Ba2In6Cd (P-3m1)

This crystal was modelled from Sr2In6Sn (P-3m1) by replacing Sn by Si, then replacing Si by Cd, then replacing Sr by Ba.

Method
Our DFT code relaxed the cell in PBEsol, with our DFT code's soft PAW datasets, plane waves to 420 eV, Gaussian smearing of 0.1 eV. A copy was also relaxed with the hybrid HSE06 (our DFT code), the machine-learned potential MACE-MPA-0 and r2SCAN (our DFT code).

Computing times, on virtual CPUs of a shared AMD EPYC server
Method | k-points | One run
PBEsol (our DFT code) | 6×6×5 | 45 s on 1 CPU
r2SCAN (our DFT code) | 6×6×5 | 44 s on 1 CPU
OFR2 (VASP) | 6×6×5 | not given
HSE06 (our DFT code) | 6×6×5 | 88 s on 8 CPUs
MACE-MPA-0 | n/a | under 1 s on 1 CPU
One run is the wall time to compute the 9-atom cell from scratch, at fixed geometry with those k-points, plus any analysis of its bands, orbitals and charges, which differs between methods.

PBEsol: This metal's shear constants change too much with the k-mesh or smearing to give. HSE06 tends to make a metal's bands too wide and its moments too large, so a GGA is often nearer to measurement. The density of states is a broadened average over interpolated bands, and can be 20% or more from the value at the Fermi level itself.

Structure
{"space_group": "P-3m1 (No. 164)", "abc_angstrom": [6.653, 6.653, 6.673], "angles": [90, 90, 120], "sites": [["Ba", "2d", 0.3333, 0.6667, 0.1392], ["In", "6i", 0.3504, 0.1752, 0.3347], ["Cd", "1a", 0, 0, 0]]}

Properties
Formation energy (eV/atom): PBEsol gives −0.389, HSE06 gives −0.409, MACE-MPA-0 gives −0.359, r2SCAN gives −0.460
Volume per atom (Å³): PBEsol gives 28.43, HSE06 gives 29.86, MACE-MPA-0 gives 30.47, r2SCAN gives 29.67
Bulk modulus (GPa): PBEsol gives 40, MACE-MPA-0 gives 30, r2SCAN gives 38
Density of states at E_F (states/eV per atom): PBEsol gives 0.52, HSE06 gives 0.44, r2SCAN gives 0.49
Highest phonon at Γ (cm⁻¹): PBEsol gives 136, MACE-MPA-0 gives 116, r2SCAN gives 134

It has no band gap in PBEsol. It has none in HSE06 either.

Stability
At 0 K, PBEsol finds no imaginary vibration at the zone centre.